Relaxed structures: ScTaCr4

In ScTaCr4, one Sc atom in 4 was replaced by Ti, Zr or Hf. All runs used one cell of 24 atoms, in which the atoms and the lattice relaxed.

ScTaCr4 (F-43m), relaxed in r2SCAN+SOC (our DFT code):
{"group": "F-43m", "cell": {"a": 6.958}, "sites": [["Cr", "16e", 0.1251, 0.1251, 0.6251], ["Sc", "4a", 0, 0, 0], ["Ta", "4c", 0.25, 0.25, 0.25]]}

ScTaCr4 (F-43m), relaxed in HSE06 (our DFT code):
{"group": "F-43m", "cell": {"a": 6.925}, "sites": [["Cr", "16e", 0.1253, 0.1253, 0.6253], ["Sc", "4a", 0, 0, 0], ["Ta", "4c", 0.25, 0.25, 0.25]]}

Ti substituting for Sc in ScTaCr4 (F-43m), 1 in 4, relaxed in r2SCAN (our DFT code):
{"group": "P-43m", "cell": {"a": 6.933}, "sites": [["Cr", "4e", 0.3745, 0.3745, 0.6255], ["Cr", "12i", 0.1239, 0.1239, 0.6268], ["Sc", "3c", 0, 0.5, 0.5], ["Ta", "4e", 0.2486, 0.2486, 0.2486], ["Ti", "1a", 0, 0, 0]]}

Ti substituting for Sc in ScTaCr4 (F-43m), 1 in 4, relaxed in PBEsol (our DFT code):
{"group": "P-43m", "cell": {"a": 6.889}, "sites": [["Cr", "4e", 0.3746, 0.3746, 0.6254], ["Cr", "12i", 0.1239, 0.1239, 0.6266], ["Sc", "3c", 0, 0.5, 0.5], ["Ta", "4e", 0.2486, 0.2486, 0.2486], ["Ti", "1a", 0, 0, 0]]}

Ti substituting for Sc in ScTaCr4 (F-43m), 1 in 4, relaxed in r2SCAN+SOC (our DFT code):
{"group": "P-43m", "cell": {"a": 6.932}, "sites": [["Cr", "4e", 0.3745, 0.3745, 0.6255], ["Cr", "12i", 0.1239, 0.1239, 0.6268], ["Sc", "3c", 0, 0.5, 0.5], ["Ta", "4e", 0.2486, 0.2486, 0.2486], ["Ti", "1a", 0, 0, 0]]}

Ti substituting for Sc in ScTaCr4 (F-43m), 1 in 4, relaxed in mBEEF (VASP):
{"group": "P-43m", "cell": {"a": 6.868}, "sites": [["Cr", "4e", 0.3746, 0.3746, 0.6254], ["Cr", "12i", 0.1235, 0.1235, 0.6269], ["Sc", "3c", 0, 0.5, 0.5], ["Ta", "4e", 0.2484, 0.2484, 0.2484], ["Ti", "1a", 0, 0, 0]]}

Ti substituting for Sc in ScTaCr4 (F-43m), 1 in 4, relaxed in HSE06 (our DFT code):
{"group": "P-43m", "cell": {"a": 6.897}, "sites": [["Cr", "4e", 0.3743, 0.3743, 0.6257], ["Cr", "12i", 0.1239, 0.1239, 0.627], ["Sc", "3c", 0, 0.5, 0.5], ["Ta", "4e", 0.2487, 0.2487, 0.2487], ["Ti", "1a", 0, 0, 0]]}

Zr substituting for Sc in ScTaCr4 (F-43m), 1 in 4, relaxed in r2SCAN (our DFT code):
{"group": "P-43m", "cell": {"a": 6.969}, "sites": [["Cr", "4e", 0.3751, 0.3751, 0.6249], ["Cr", "12i", 0.1254, 0.1254, 0.624], ["Sc", "3c", 0, 0.5, 0.5], ["Ta", "4e", 0.2509, 0.2509, 0.2509], ["Zr", "1a", 0, 0, 0]]}

Zr substituting for Sc in ScTaCr4 (F-43m), 1 in 4, relaxed in PBEsol (our DFT code):
{"group": "P-43m", "cell": {"a": 6.923}, "sites": [["Cr", "4e", 0.3752, 0.3752, 0.6248], ["Cr", "12i", 0.1254, 0.1254, 0.6239], ["Sc", "3c", 0, 0.5, 0.5], ["Ta", "4e", 0.2509, 0.2509, 0.2509], ["Zr", "1a", 0, 0, 0]]}

Zr substituting for Sc in ScTaCr4 (F-43m), 1 in 4, relaxed in r2SCAN+SOC (our DFT code):
{"group": "P-43m", "cell": {"a": 6.968}, "sites": [["Cr", "4e", 0.3751, 0.3751, 0.6249], ["Cr", "12i", 0.1254, 0.1254, 0.624], ["Sc", "3c", 0, 0.5, 0.5], ["Ta", "4e", 0.2509, 0.2509, 0.2509], ["Zr", "1a", 0, 0, 0]]}

Zr substituting for Sc in ScTaCr4 (F-43m), 1 in 4, relaxed in mBEEF (VASP):
{"group": "P-43m", "cell": {"a": 6.904}, "sites": [["Cr", "4e", 0.3754, 0.3754, 0.6246], ["Cr", "12i", 0.1252, 0.1252, 0.6239], ["Sc", "3c", 0, 0.5, 0.5], ["Ta", "4e", 0.2509, 0.2509, 0.2509], ["Zr", "1a", 0, 0, 0]]}

Zr substituting for Sc in ScTaCr4 (F-43m), 1 in 4, relaxed in HSE06 (our DFT code):
{"group": "P-43m", "cell": {"a": 6.933}, "sites": [["Cr", "4e", 0.3751, 0.3751, 0.6249], ["Cr", "12i", 0.1255, 0.1255, 0.6243], ["Sc", "3c", 0, 0.5, 0.5], ["Ta", "4e", 0.251, 0.251, 0.251], ["Zr", "1a", 0, 0, 0]]}

Hf substituting for Sc in ScTaCr4 (F-43m), 1 in 4, relaxed in r2SCAN (our DFT code):
{"group": "P-43m", "cell": {"a": 6.962}, "sites": [["Cr", "4e", 0.3749, 0.3749, 0.6251], ["Cr", "12i", 0.125, 0.125, 0.6248], ["Hf", "1a", 0, 0, 0], ["Sc", "3c", 0, 0.5, 0.5], ["Ta", "4e", 0.2505, 0.2505, 0.2505]]}

Hf substituting for Sc in ScTaCr4 (F-43m), 1 in 4, relaxed in PBEsol (our DFT code):
{"group": "P-43m", "cell": {"a": 6.917}, "sites": [["Cr", "4e", 0.375, 0.375, 0.625], ["Cr", "12i", 0.125, 0.125, 0.6246], ["Hf", "1a", 0, 0, 0], ["Sc", "3c", 0, 0.5, 0.5], ["Ta", "4e", 0.2505, 0.2505, 0.2505]]}

Hf substituting for Sc in ScTaCr4 (F-43m), 1 in 4, relaxed in r2SCAN+SOC (our DFT code):
{"group": "P-43m", "cell": {"a": 6.96}, "sites": [["Cr", "4e", 0.3749, 0.3749, 0.6251], ["Cr", "12i", 0.125, 0.125, 0.6248], ["Hf", "1a", 0, 0, 0], ["Sc", "3c", 0, 0.5, 0.5], ["Ta", "4e", 0.2505, 0.2505, 0.2505]]}

Hf substituting for Sc in ScTaCr4 (F-43m), 1 in 4, relaxed in mBEEF (VASP):
{"group": "P-43m", "cell": {"a": 6.895}, "sites": [["Cr", "4e", 0.3751, 0.3751, 0.6249], ["Cr", "12i", 0.1247, 0.1247, 0.6249], ["Hf", "1a", 0, 0, 0], ["Sc", "3c", 0, 0.5, 0.5], ["Ta", "4e", 0.2503, 0.2503, 0.2503]]}

Hf substituting for Sc in ScTaCr4 (F-43m), 1 in 4, relaxed in HSE06 (our DFT code):
{"group": "P-43m", "cell": {"a": 6.928}, "sites": [["Cr", "4e", 0.3749, 0.3749, 0.6251], ["Cr", "12i", 0.1252, 0.1252, 0.6248], ["Hf", "1a", 0, 0, 0], ["Sc", "3c", 0, 0.5, 0.5], ["Ta", "4e", 0.2508, 0.2508, 0.2508]]}
